Relaxed structures: Ti2Pt2Se5Te3

One point defect at a time was put into Ti2Pt2Se5Te3: Se vacancy (site 1 of 5); Se vacancy (site 4 of 5); Te interstitial. The perfect cell has 36 atoms. Its lattice was held, and the atoms relaxed.

Ti2Pt2Se5Te3 (P3m1), spin-polarized, relaxed in rVV10:
{"group": "P3m1", "cell": {"a": 3.841, "c": 23.002}, "sites": [["Pt", "1a", 0, 0, 0.2541], ["Pt", "1a", 0, 0, 0.494], ["Se", "1b", "1/3", "2/3", 0.1951], ["Se", "1b", "1/3", "2/3", 0.4353], ["Se", "1b", "1/3", "2/3", 0.6828], ["Se", "1b", "1/3", "2/3", 0.9369], ["Se", "1c", "2/3", "1/3", 0.8086], ["Te", "1c", "2/3", "1/3", 0.0731], ["Te", "1c", "2/3", "1/3", 0.3189], ["Te", "1c", "2/3", "1/3", 0.5593], ["Ti", "1a", 0, 0, 0.7468], ["Ti", "1a", 0, 0, 0.9952]]}

A neutral Se vacancy (site 1 of 5) in Ti2Pt2Se5Te3 (P3m1), 36-atom cell, spin-polarized, relaxed in rVV10:
{"group": "P31m", "cell": {"a": 6.654, "c": 23.002}, "sites": [["Pt", "3c", 0, 0.3333, 0.7469], ["Pt", "3c", 0, 0.3337, 0.5091], ["Se", "2b", "1/3", "2/3", 0.1867], ["Se", "3c", 0, 0.6667, 0.8058], ["Se", "3c", 0, 0.667, 0.5676], ["Se", "3c", 0, 0.6675, 0.0619], ["Se", "3c", 0, 0.7025, 0.3108], ["Te", "1a", 0, 0, 0.4441], ["Te", "1a", 0, 0, 0.6823], ["Te", "1a", 0, 0, 0.9258], ["Te", "2b", "1/3", "2/3", 0.4432], ["Te", "2b", "1/3", "2/3", 0.6823], ["Te", "2b", "1/3", "2/3", 0.9259], ["Ti", "3c", 0, 0.3333, 0.0035], ["Ti", "3c", 0, 0.3956, 0.2545]]}

A neutral Se vacancy (site 4 of 5) in Ti2Pt2Se5Te3 (P3m1), 36-atom cell, spin-polarized, relaxed in rVV10:
{"group": "P31m", "cell": {"a": 6.654, "c": 23.002}, "sites": [["Pt", "3c", 0, 0.6643, 0.7453], ["Pt", "3c", 0, 0.6675, 0.5068], ["Se", "1a", 0, 0, 0.0624], ["Se", "1a", 0, 0, 0.3179], ["Se", "1a", 0, 0, 0.803], ["Se", "2b", "1/3", "2/3", 0.0625], ["Se", "2b", "1/3", "2/3", 0.3175], ["Se", "2b", "1/3", "2/3", 0.5655], ["Se", "2b", "1/3", "2/3", 0.8043], ["Se", "3c", 0, 0.332, 0.1919], ["Te", "3c", 0, 0.3236, 0.443], ["Te", "3c", 0, 0.3288, 0.6797], ["Te", "3c", 0, 0.3335, 0.9263], ["Ti", "3c", 0, 0.6623, 0.2536], ["Ti", "3c", 0, 0.6666, 0.0042]]}

A neutral Te interstitial in Ti2Pt2Se5Te3 (P3m1), 36-atom cell, spin-polarized, relaxed in rVV10:
37
Lattice="0 6.6537 0 -5.7622 -3.3268 0 0 0 23.0016" pbc="T T T"
Se -1.737 -1.003 1.137
Se -5.576 -0.942 1.058
Se -3.604 2.296 1.058
Te -5.364 -3.097 3.396
Se -2.304 1.215 4.723
Se -0.1 4.051 4.723
Se -3.618 -2.089 5.014
Ti -0.137 -0.079 6.056
Ti -4.013 0.206 6.305
Ti -1.828 3.075 6.305
Se -2.041 -1.178 7.518
Se -0.048 2.061 7.71
Se -4.001 2.254 7.71
Te -3.835 -2.214 10.324
Te -1.928 1.093 10.31
Te -0.018 4.437 10.31
Pt -3.848 0.002 11.805
Pt -0.001 0 11.8
Pt -1.922 3.32 11.805
Se -1.922 -1.11 13.13
Se -3.843 2.218 13.138
Se -0.001 2.217 13.138
Te -3.77 -2.177 15.6
Te -1.849 1.149 15.597
Te -5.691 1.151 15.597
Pt -5.689 -3.285 17.07
Pt -3.77 0.042 17.071
Pt -1.848 3.368 17.071
Se -5.687 -1.067 18.411
Se -1.844 -1.065 18.41
Se -3.767 2.262 18.411
Te -3.66 -2.113 20.997
Te -5.58 1.215 20.99
Te -1.738 1.214 20.99
Ti -5.59 -3.227 22.72
Ti -3.649 0.097 22.76
Ti -1.74 3.445 22.76
